Relaxed structures: TiC

Hydrostatic pressure was applied to TiC. The atoms and the lattice relaxed at each pressure.

TiC (Fm-3m), at 2 GPa, relaxed in r2SCAN (VASP):
{"group": "Fm-3m", "cell": {"a": 4.322}, "sites": [["C", "4b", 0, 0, 0.5], ["Ti", "4a", 0, 0, 0]]}

TiC (Fm-3m), at 2 GPa, relaxed in LDA (CP2K):
{"group": "Fm-3m", "cell": {"a": 4.247}, "sites": [["C", "4b", 0, 0, 0.5], ["Ti", "4a", 0, 0, 0]]}

TiC (Fm-3m), at 4 GPa, relaxed in r2SCAN (VASP):
{"group": "Fm-3m", "cell": {"a": 4.312}, "sites": [["C", "4b", 0, 0, 0.5], ["Ti", "4a", 0, 0, 0]]}

TiC (Fm-3m), at 4 GPa, relaxed in LDA (CP2K):
{"group": "Fm-3m", "cell": {"a": 4.238}, "sites": [["C", "4b", 0, 0, 0.5], ["Ti", "4a", 0, 0, 0]]}

TiC (Fm-3m), at 8 GPa, relaxed in r2SCAN (VASP):
{"group": "Fm-3m", "cell": {"a": 4.291}, "sites": [["C", "4b", 0, 0, 0.5], ["Ti", "4a", 0, 0, 0]]}

TiC (Fm-3m), at 8 GPa, relaxed in LDA (CP2K):
{"group": "Fm-3m", "cell": {"a": 4.22}, "sites": [["C", "4b", 0, 0, 0.5], ["Ti", "4a", 0, 0, 0]]}
